Relaxed structures: Ge13Si

Biaxial strain was applied to Ge13Si in the (10-10) plane. Positive strain is tensile. Indices refer to the conventional cell of the ordered crystal (R3m). On the cubic axes of the simpler crystal in which Si and Ge aren't told apart, (10-10) is of the type {211}. The atoms and the rest of the lattice relaxed, so that the only stress is the imposed one.

Ge13Si (R3m), -3% biaxial strain in the (10-10) plane, relaxed in r2SCAN:
{"group": "Cm", "cell": {"a": 7.029, "b": 3.879, "c": 22.253, "beta": 95.38}, "sites": [["Ge", "2a", 0.0368, 0.5, 0.6057], ["Ge", "2a", 0.0698, 0.5, 0.7141], ["Ge", "2a", 0.1409, 0, 0.4271], ["Ge", "2a", 0.1804, 0.5, 0.0361], ["Ge", "2a", 0.2134, 0.5, 0.1445], ["Ge", "2a", 0.2514, 0, 0.7492], ["Ge", "2a", 0.2843, 0, 0.8576], ["Ge", "2a", 0.3225, 0.5, 0.4623], ["Ge", "2a", 0.3553, 0.5, 0.5707], ["Ge", "2a", 0.3949, 0, 0.1796], ["Ge", "2a", 0.4276, 0, 0.2883], ["Ge", "2a", 0.4659, 0.5, 0.8927], ["Ge", "2a", 0.4989, 0.5, 0.0011], ["Si", "2a", 0.108, 0, 0.3209]]}

Ge13Si (R3m), -3% biaxial strain in the (10-10) plane, relaxed in PBEsol:
{"group": "Cm", "cell": {"a": 7.053, "b": 3.88, "c": 22.237, "beta": 95.31}, "sites": [["Ge", "2a", 0.037, 0.5, 0.6055], ["Ge", "2a", 0.0696, 0.5, 0.7141], ["Ge", "2a", 0.1409, 0, 0.427], ["Ge", "2a", 0.1807, 0.5, 0.0362], ["Ge", "2a", 0.213, 0.5, 0.1448], ["Ge", "2a", 0.2517, 0, 0.7491], ["Ge", "2a", 0.2839, 0, 0.8577], ["Ge", "2a", 0.3229, 0.5, 0.462], ["Ge", "2a", 0.355, 0.5, 0.5706], ["Ge", "2a", 0.395, 0, 0.1796], ["Ge", "2a", 0.4274, 0, 0.2886], ["Ge", "2a", 0.4661, 0.5, 0.8926], ["Ge", "2a", 0.4985, 0.5, 0.0013], ["Si", "2a", 0.1081, 0, 0.3207]]}

Ge13Si (R3m), -1.5% biaxial strain in the (10-10) plane, relaxed in r2SCAN:
{"group": "Cm", "cell": {"a": 6.976, "b": 3.938, "c": 22.607, "beta": 95.59}, "sites": [["Ge", "2a", 0.0361, 0.5, 0.6059], ["Ge", "2a", 0.0705, 0.5, 0.7139], ["Ge", "2a", 0.1416, 0, 0.4268], ["Ge", "2a", 0.1796, 0.5, 0.0364], ["Ge", "2a", 0.2141, 0.5, 0.1443], ["Ge", "2a", 0.2506, 0, 0.7494], ["Ge", "2a", 0.285, 0, 0.8574], ["Ge", "2a", 0.3217, 0.5, 0.4626], ["Ge", "2a", 0.356, 0.5, 0.5704], ["Ge", "2a", 0.3941, 0, 0.1799], ["Ge", "2a", 0.4285, 0, 0.2881], ["Ge", "2a", 0.4651, 0.5, 0.8929], ["Ge", "2a", 0.4995, 0.5, 0.0008], ["Si", "2a", 0.1076, 0, 0.3212]]}

Ge13Si (R3m), -1.5% biaxial strain in the (10-10) plane, relaxed in PBEsol:
{"group": "Cm", "cell": {"a": 6.982, "b": 3.94, "c": 22.592, "beta": 95.58}, "sites": [["Ge", "2a", 0.0361, 0.5, 0.6058], ["Ge", "2a", 0.0705, 0.5, 0.7139], ["Ge", "2a", 0.1415, 0, 0.4268], ["Ge", "2a", 0.1797, 0.5, 0.0364], ["Ge", "2a", 0.214, 0.5, 0.1444], ["Ge", "2a", 0.2506, 0, 0.7494], ["Ge", "2a", 0.285, 0, 0.8574], ["Ge", "2a", 0.3217, 0.5, 0.4624], ["Ge", "2a", 0.356, 0.5, 0.5704], ["Ge", "2a", 0.3942, 0, 0.1799], ["Ge", "2a", 0.4285, 0, 0.2883], ["Ge", "2a", 0.4652, 0.5, 0.8929], ["Ge", "2a", 0.4995, 0.5, 0.0009], ["Si", "2a", 0.1076, 0, 0.3211]]}

Ge13Si (R3m), +1.5% biaxial strain in the (10-10) plane, relaxed in r2SCAN:
{"group": "Cm", "cell": {"a": 6.886, "b": 4.058, "c": 23.309, "beta": 95.92}, "sites": [["Ge", "2a", 0.0363, 0, 0.1067], ["Ge", "2a", 0.07, 0.5, 0.7123], ["Ge", "2a", 0.1073, 0.5, 0.8197], ["Ge", "2a", 0.1427, 0, 0.43], ["Ge", "2a", 0.1797, 0, 0.5371], ["Ge", "2a", 0.2137, 0.5, 0.143], ["Ge", "2a", 0.2508, 0.5, 0.2502], ["Ge", "2a", 0.2847, 0, 0.856], ["Ge", "2a", 0.3218, 0, 0.9632], ["Ge", "2a", 0.3572, 0.5, 0.5736], ["Ge", "2a", 0.4282, 0, 0.2865], ["Ge", "2a", 0.4653, 0, 0.3937], ["Ge", "2a", 0.4992, 0.5, 0.9995], ["Si", "2a", 0.3932, 0.5, 0.6783]]}

Ge13Si (R3m), +1.5% biaxial strain in the (10-10) plane, relaxed in PBEsol:
{"group": "Cm", "cell": {"a": 6.874, "b": 4.06, "c": 23.293, "beta": 95.9}, "sites": [["Ge", "2a", 0.0012, 0, 0.0005], ["Ge", "2a", 0.0342, 0.5, 0.6062], ["Ge", "2a", 0.0721, 0.5, 0.7134], ["Ge", "2a", 0.143, 0, 0.4263], ["Ge", "2a", 0.178, 0.5, 0.0369], ["Ge", "2a", 0.2158, 0.5, 0.1441], ["Ge", "2a", 0.2488, 0, 0.7498], ["Ge", "2a", 0.2867, 0, 0.8569], ["Ge", "2a", 0.3199, 0.5, 0.4627], ["Ge", "2a", 0.3575, 0.5, 0.5698], ["Ge", "2a", 0.3926, 0, 0.1804], ["Ge", "2a", 0.4302, 0, 0.2878], ["Ge", "2a", 0.4634, 0.5, 0.8934], ["Si", "2a", 0.1065, 0, 0.3217]]}

Ge13Si (R3m), +3% biaxial strain in the (10-10) plane, relaxed in r2SCAN:
{"group": "Cm", "cell": {"a": 6.842, "b": 4.118, "c": 23.657, "beta": 96.01}, "sites": [["Ge", "2a", 0.0371, 0, 0.1065], ["Ge", "2a", 0.0693, 0.5, 0.7124], ["Ge", "2a", 0.108, 0.5, 0.8195], ["Ge", "2a", 0.1419, 0, 0.4302], ["Ge", "2a", 0.1806, 0, 0.5371], ["Ge", "2a", 0.2129, 0.5, 0.1432], ["Ge", "2a", 0.2517, 0.5, 0.2501], ["Ge", "2a", 0.2838, 0, 0.8561], ["Ge", "2a", 0.3226, 0, 0.963], ["Ge", "2a", 0.3565, 0.5, 0.5738], ["Ge", "2a", 0.4274, 0, 0.2867], ["Ge", "2a", 0.4662, 0, 0.3937], ["Ge", "2a", 0.4984, 0.5, 0.9996], ["Si", "2a", 0.3937, 0.5, 0.6781]]}

Ge13Si (R3m), +3% biaxial strain in the (10-10) plane, relaxed in PBEsol:
{"group": "Cm", "cell": {"a": 6.826, "b": 4.12, "c": 23.643, "beta": 96.02}, "sites": [["Ge", "2a", 0.0374, 0, 0.1065], ["Ge", "2a", 0.069, 0.5, 0.7123], ["Ge", "2a", 0.1082, 0.5, 0.8194], ["Ge", "2a", 0.1417, 0, 0.4304], ["Ge", "2a", 0.181, 0, 0.5371], ["Ge", "2a", 0.2125, 0.5, 0.1432], ["Ge", "2a", 0.252, 0.5, 0.2501], ["Ge", "2a", 0.2833, 0, 0.856], ["Ge", "2a", 0.3229, 0, 0.9629], ["Ge", "2a", 0.3562, 0.5, 0.5739], ["Ge", "2a", 0.4271, 0, 0.2868], ["Ge", "2a", 0.4666, 0, 0.3937], ["Ge", "2a", 0.4979, 0.5, 0.9996], ["Si", "2a", 0.3941, 0.5, 0.6781]]}

Ge13Si (R3m), +3% biaxial strain in the (10-10) plane, other dimensions held, relaxed in r2SCAN:
{"group": "Cm", "cell": {"a": 6.926, "b": 4.118, "c": 23.641, "beta": 95.6}, "sites": [["Ge", "2a", 0.0013, 0, 0.0005], ["Ge", "2a", 0.0342, 0.5, 0.6062], ["Ge", "2a", 0.0722, 0.5, 0.7134], ["Ge", "2a", 0.1431, 0, 0.4263], ["Ge", "2a", 0.1778, 0.5, 0.0369], ["Ge", "2a", 0.2158, 0.5, 0.144], ["Ge", "2a", 0.2487, 0, 0.7498], ["Ge", "2a", 0.2868, 0, 0.8569], ["Ge", "2a", 0.3197, 0.5, 0.4628], ["Ge", "2a", 0.3577, 0.5, 0.5699], ["Ge", "2a", 0.3924, 0, 0.1804], ["Ge", "2a", 0.4305, 0, 0.2877], ["Ge", "2a", 0.4633, 0.5, 0.8933], ["Si", "2a", 0.1066, 0, 0.3218]]}

Ge13Si (R3m), +3% biaxial strain in the (10-10) plane, other dimensions held, relaxed in PBEsol:
{"group": "Cm", "cell": {"a": 6.929, "b": 4.12, "c": 23.626, "beta": 95.61}, "sites": [["Ge", "2a", 0.0017, 0, 0.0005], ["Ge", "2a", 0.0337, 0.5, 0.6062], ["Ge", "2a", 0.0724, 0.5, 0.7133], ["Ge", "2a", 0.1433, 0, 0.4262], ["Ge", "2a", 0.1777, 0.5, 0.037], ["Ge", "2a", 0.2162, 0.5, 0.1441], ["Ge", "2a", 0.2484, 0, 0.7498], ["Ge", "2a", 0.2871, 0, 0.8569], ["Ge", "2a", 0.3194, 0.5, 0.4627], ["Ge", "2a", 0.3578, 0.5, 0.5697], ["Ge", "2a", 0.3923, 0, 0.1805], ["Ge", "2a", 0.4306, 0, 0.2879], ["Ge", "2a", 0.463, 0.5, 0.8934], ["Si", "2a", 0.1064, 0, 0.3218]]}
